Relaxed structures: GeSi2

One point defect at a time was put into GeSi2: Si vacancy (site 3 of 3); Ge vacancy (next to 4 Si); Ge vacancy (next to 2 Ge and 2 Si). The perfect cell has 60 atoms. Its lattice was held, and the atoms relaxed.

GeSi2 (Fmmm), relaxed in PBEsol:
{"group": "Fmmm", "cell": {"a": 3.89, "b": 9.456, "c": 28.774}, "sites": [["Ge", "8i", 0, 0, 0.225], ["Ge", "8i", 0, 0, 0.4402], ["Si", "8h", 0, 0.1806, 0.5], ["Si", "8i", 0, 0, 0.1077], ["Si", "16m", 0, 0.1802, 0.165]]}

A neutral Si vacancy (site 3 of 3) in GeSi2 (Fmmm), 60-atom cell, relaxed in PBEsol:
{"group": "Fmm2", "cell": {"a": 19.449, "b": 28.774, "c": 9.456}, "sites": [["Ge", "8c", 0, 0.0565, 0.5341], ["Ge", "8c", 0, 0.2256, 0.9984], ["Ge", "16e", 0.0972, 0.0582, 0.9943], ["Ge", "16e", 0.1007, 0.2249, 0.499], ["Ge", "16e", 0.1989, 0.0594, 0.4985], ["Ge", "16e", 0.2004, 0.2244, 0.9996], ["Si", "4a", 0, 0, 0.3389], ["Si", "8c", 0, 0.1088, 0.0015], ["Si", "8c", 0, 0.1654, 0.8184], ["Si", "8c", 0, 0.1661, 0.1805], ["Si", "8d", 0.0822, 0, 0.8035], ["Si", "8d", 0.0984, 0, 0.1834], ["Si", "8d", 0.1918, 0, 0.6814], ["Si", "8d", 0.2032, 0, 0.3151], ["Si", "16e", 0.0978, 0.1071, 0.5013], ["Si", "16e", 0.0996, 0.1647, 0.3198], ["Si", "16e", 0.1008, 0.1649, 0.6797], ["Si", "16e", 0.1989, 0.1637, 0.1786], ["Si", "16e", 0.1991, 0.1061, 0.9972], ["Si", "16e", 0.2009, 0.1642, 0.8189]]}

A neutral Si vacancy (site 3 of 3) in GeSi2 (Fmmm), 60-atom cell, relaxed in r2SCAN:
{"group": "Fmm2", "cell": {"a": 19.486, "b": 28.797, "c": 9.457}, "sites": [["Ge", "8c", 0, 0.059, 0.5275], ["Ge", "8c", 0, 0.2253, 0.9981], ["Ge", "16e", 0.0978, 0.0589, 0.998], ["Ge", "16e", 0.1004, 0.2253, 0.4986], ["Ge", "16e", 0.1993, 0.0598, 0.4977], ["Ge", "16e", 0.2004, 0.2247, 0.999], ["Si", "4a", 0, 0, 0.3416], ["Si", "8c", 0, 0.1085, 0.0007], ["Si", "8c", 0, 0.1653, 0.8179], ["Si", "8c", 0, 0.1658, 0.1801], ["Si", "8d", 0.0918, 0, 0.8111], ["Si", "8d", 0.0976, 0, 0.1853], ["Si", "8d", 0.1957, 0, 0.6788], ["Si", "8d", 0.2017, 0, 0.3163], ["Si", "16e", 0.0988, 0.1077, 0.5002], ["Si", "16e", 0.0999, 0.1653, 0.319], ["Si", "16e", 0.1006, 0.1653, 0.6789], ["Si", "16e", 0.1993, 0.1067, 0.9977], ["Si", "16e", 0.1995, 0.1644, 0.1787], ["Si", "16e", 0.2004, 0.1646, 0.8186]]}

A neutral Ge vacancy (next to 2 Ge and 2 Si) in GeSi2 (Fmmm), 60-atom cell, relaxed in PBEsol:
{"group": "Fmm2", "cell": {"a": 9.456, "b": 19.449, "c": 28.774}, "sites": [["Ge", "4a", 0, 0, 0.0386], ["Ge", "4a", 0, 0, 0.1591], ["Ge", "4a", 0, 0, 0.3755], ["Ge", "8c", 0, 0.0731, 0.8702], ["Ge", "8c", 0, 0.0984, 0.6628], ["Ge", "8c", 0, 0.1008, 0.5419], ["Ge", "8c", 0, 0.1031, 0.3251], ["Ge", "8c", 0, 0.1863, 0.825], ["Ge", "8c", 0, 0.1998, 0.0383], ["Ge", "8c", 0, 0.2003, 0.1592], ["Ge", "8c", 0, 0.2077, 0.3743], ["Si", "4a", 0, 0, 0.4951], ["Si", "4a", 0, 0, 0.7142], ["Si", "8c", 0, 0.0997, 0.2071], ["Si", "8c", 0, 0.0997, 0.9896], ["Si", "8c", 0, 0.198, 0.4912], ["Si", "8c", 0, 0.2009, 0.7084], ["Si", "8d", 0.1761, 0, 0.4369], ["Si", "8d", 0.1781, 0, 0.7723], ["Si", "8d", 0.1804, 0, 0.0993], ["Si", "16e", 0.1794, 0.0973, 0.9319], ["Si", "16e", 0.1796, 0.0985, 0.2653], ["Si", "16e", 0.1804, 0.2, 0.0991], ["Si", "16e", 0.1805, 0.0999, 0.6017], ["Si", "16e", 0.182, 0.1989, 0.7656], ["Si", "16e", 0.182, 0.1993, 0.4335]]}

A neutral Ge vacancy (next to 2 Ge and 2 Si) in GeSi2 (Fmmm), 60-atom cell, relaxed in r2SCAN:
{"group": "Fmm2", "cell": {"a": 9.457, "b": 19.486, "c": 28.797}, "sites": [["Ge", "4a", 0, 0, 0.6242], ["Ge", "4a", 0, 0, 0.8405], ["Ge", "4a", 0, 0, 0.9606], ["Ge", "8c", 0, 0.0758, 0.1275], ["Ge", "8c", 0, 0.0992, 0.338], ["Ge", "8c", 0, 0.1007, 0.4583], ["Ge", "8c", 0, 0.1022, 0.6748], ["Ge", "8c", 0, 0.1871, 0.1746], ["Ge", "8c", 0, 0.2, 0.9614], ["Ge", "8c", 0, 0.2006, 0.8409], ["Ge", "8c", 0, 0.2067, 0.6258], ["Si", "4a", 0, 0, 0.2881], ["Si", "4a", 0, 0, 0.5049], ["Si", "8c", 0, 0.0997, 0.0094], ["Si", "8c", 0, 0.1003, 0.7932], ["Si", "8c", 0, 0.1984, 0.5086], ["Si", "8c", 0, 0.2009, 0.2917], ["Si", "8d", 0.1762, 0, 0.5629], ["Si", "8d", 0.1807, 0, 0.9002], ["Si", "8d", 0.1834, 0, 0.2324], ["Si", "16e", 0.179, 0.0993, 0.7349], ["Si", "16e", 0.1802, 0.0976, 0.0668], ["Si", "16e", 0.1804, 0.2001, 0.9009], ["Si", "16e", 0.1808, 0.1001, 0.3987], ["Si", "16e", 0.1813, 0.1991, 0.2342], ["Si", "16e", 0.1816, 0.1995, 0.5663]]}
